Ti4Pt4Ge3Si (Pmm2)

The starting structure is that of TiPtGe (F-43m), with 1/4 of the Ge replaced by Si in one ordered arrangement.

How was it computed?
Structure relaxed by r2SCAN in our DFT code. Also run on that structure: the hybrid HSE06 (VASP).

Computing times, on virtual CPUs of a shared AMD EPYC server
Method | k-points | One run
r2SCAN (our DFT code) | 6×3×4 | 95 s on 1 CPU
r2SCAN+rVV10 (VASP) | 6×3×4 | not given
mTASK (VASP) | 6×3×4 | not given
LC-ωPBE (VASP) | 3×2×2 | not given
HSE06 (VASP) | 3×2×2 | not given
One run is the wall time to compute the 12-atom cell from scratch, at fixed geometry with those k-points, plus any analysis of its bands, orbitals and charges, which differs between methods.

Spin-orbit coupling is left out of the properties listed below, though the crystal holds Pt. For the thermal conductivity, force constants were fitted to randomly displaced supercells, with k-meshes of their own, for the phonons' Boltzmann equation with three-phonon, four-phonon and isotope scattering. The crystal is perfect, ordered and at its 0 K volume, and conduction and scattering by electrons are left out. With r2SCAN or PBEsol, half of about 90 measured crystals came within a fifth and nine in ten within a factor of 2, not counting the softest and most anharmonic, for which no value is given. A random alloy can conduct several times less than an ordered one, and tens of times less if its masses differ widely. A learned potential lacks long-range dipole forces, and is typically 10 to 25% from DFT.

Where are the atoms?
The crystal is orthorhombic (Pmm2). Its primitive cell in JSON:
{"lattice_angstrom": [[4.1894, 0.0, 0.0], [0.0, 8.3835, 0.0], [0.0, 0.0, 5.9281]], "species": ["Si", "Ti", "Ti", "Ti", "Ti", "Ge", "Ge", "Ge", "Pt", "Pt", "Pt", "Pt"], "fractional": [[0.5, 0.0, 0.0007], [0.0, 0.7505, 0.0], [0.5, 0.5, 0.4974], [0.0, 0.2495, 0.0], [0.5, 0.0, 0.5026], [0.0, 0.2488, 0.5], [0.0, 0.7512, 0.5], [0.5, 0.5, 0.9998], [0.0, 0.0, 0.7594], [0.5, 0.7549, 0.2463], [0.0, 0.5, 0.7476], [0.5, 0.2451, 0.2463]]}

What does the calculation predict?
Method | Band gap (eV) | Formation energy (eV/atom) | Volume per atom (Å³) | Mean lattice thermal conductivity at 300 K (W/(m K))
r2SCAN | 1.08 | −1.002 | 17.35 | 23.2
HSE06 | 1.67 | n/a | n/a | n/a

In r2SCAN the gap is nearly direct; the valence edge is mainly Ti d; the conduction edge is mainly Ti d. LC-ωPBE typically makes a semiconductor's gap 4.5 eV too wide. The hybrid LC-ωPBE in the program VASP disagrees on the band gap, giving 5.87 eV.

What is known of its stability?
At 0 K, r2SCAN finds no imaginary vibration at the zone centre.